Orthorhombic ZrVCu from first principles

This crystal was derived from ZrVIr (Imma) by replacing Ir by Cu.

Our DFT code relaxed the cell in r2SCAN, with our DFT code's soft PAW datasets, plane waves to 500 eV, Gaussian smearing of 0.1 eV. A copy was also relaxed with PBEsol (our DFT code).

Computing times, on virtual CPUs of a shared AMD EPYC server
Method | k-points | One run
r2SCAN (our DFT code) | 10×10×10 | 92 s on 1 CPU
PBEsol (our DFT code) | 10×10×10 | 56 s on 1 CPU
SCAN (VASP) | 10×10×10 | not given
HSE06 (our DFT code) | 8×8×8 | 1.8 min on 6 CPUs
One run is the wall time to compute the 6-atom cell from scratch, at fixed geometry with those k-points, plus any analysis of its bands, orbitals and charges, which differs between methods.

The plasma energy is the unscreened one, from the bands' slopes on the Fermi surface, which was sampled on a fine grid of its own, and not on the k-mesh. It is not the plasmon's energy, which is shifted by transitions between bands. Among metals that have been measured, Drude fits to optical data mostly come within 10% of such values for simple and noble metals. They are up to about 40% lower for transition metals and their compounds, and lower still for strongly correlated ones. The mean over directions is a root mean square. The product ρλ of resistivity and mean free path follows from the Fermi surface alone, which was sampled on a fine grid of its own, and not on the k-mesh. It assumes one mean free path λ for all electrons, and gives neither ρ nor λ by itself. The smaller it is, the less resistivity a thin film's or wire's surfaces add. As a guide to real films it is rough: among metals that have been measured, fits to resistivity against thickness match it for some, and are larger for most, at times tenfold. The mean over directions is a harmonic one. A review of the runs doubts the Drude plasma energy (mean over directions), resistivity times mean free path, ρλ (mean over directions) and formation energy from r2SCAN (our DFT code), SCAN (VASP) and HSE06 (our DFT code), as a missing or small moment may come from starting with too little spin, or none.

The crystal is orthorhombic (Imma). Its primitive cell in POSCAR format:
ZrVCu
1.0
-2.3682 2.6534 3.7824
2.3682 -2.6534 3.7824
2.3682 2.6534 -3.7824
V Zr Cu
2 2 2
Direct
0 0.5 0
0 0 0.5
0.3665 0.6165 0.75
0.6335 0.3835 0.25
0.5 0 0.5
0 0 0

At 0 K, r2SCAN finds an imaginary vibration in a supercell of 48 atoms, which may only come from too few k-points, though PBEsol finds no imaginary vibration in a supercell of 384 atoms.

Method | Formation energy (eV/atom) | Volume per atom (Å³) | Drude plasma energy (mean over directions), in eV | Resistivity times mean free path, ρλ (mean over directions), in 10⁻¹⁶ Ω m²
r2SCAN | 0.005 | 15.84 | 3.45 | 9.6
PBEsol | −0.010 | 15.38 | 3.36 | 10.0

It has no band gap in r2SCAN, and the states at the Fermi level are mainly V d and Zr d. It has none in HSE06 either.